Triclinic Bi6Sb2AsPO8Cl2 from first principles

This crystal was built from Bi4PO4Cl (C2/m; itself made from Bi2O2Se by substitution) by replacing 25% of the Bi by Sb in an ordered pattern, then replacing 50% of the P by As in an ordered pattern.

VASP relaxed the cell in PBE, with PBE PAW potentials (O, P, Cl, As, Sb, Bi_d), a 520 eV cutoff, Gaussian smearing of 0.02 eV. That geometry also served for the hybrid HSE06@PBE (GPAW).

Computing times, on virtual CPUs of a shared server
Method | k-points | One run
PBE (VASP) | 3×3×3 | not given
r2SCAN (VASP) | 3×3×3 | not given
HSE06@PBE (GPAW) | 2×2×2 | 7.3 min on 8 CPUs
One run is the wall time to compute the 20-atom cell from scratch, at fixed geometry with those k-points, plus any analysis of its bands, orbitals and charges, which differs between methods.

Spin-orbit coupling is left out of the properties listed below, though the crystal holds Bi. The formation energy's elemental references include orthorhombic P.

Property | PBE | HSE06@PBE
Band gap (eV) | 1.00 | 1.54
Formation energy (eV/atom) | −0.943 | n/a
Volume per atom (Å³) | 19.42 | n/a

In PBE the gap is direct in this ordered cell.

At 0 K, the machine-learned potential MACE-MPA-0 finds no imaginary vibration in a supercell of 40 atoms.

The crystal is triclinic (P1). Its primitive cell in POSCAR format:
Bi6Sb2AsPO8Cl2
1.0
1.9385 -6.3957 0.0118
7.7608 0.002 -0.0001
3.8808 1.7184 7.8195
O As P Cl Sb Bi
8 1 1 2 2 6
Direct
0.4794 0.4376 0.886
0.4808 0.937 0.8848
0.4988 0.3043 0.6447
0.4965 0.8029 0.6435
0.5149 0.6785 0.3872
0.5102 0.1788 0.3859
0.4849 0.5742 0.1103
0.4841 0.0741 0.1087
0.9638 0.2811 0.4563
0.9597 0.7813 0.4582
0.9628 0.0147 0.9901
0.9567 0.5194 0.9834
0.3366 0.2419 0.8473
0.336 0.7417 0.8493
0.7749 0.4935 0.6357
0.7739 0.984 0.6338
0.3032 0.4818 0.3866
0.2973 0.9805 0.3857
0.6938 0.7472 0.1611
0.6915 0.2455 0.1612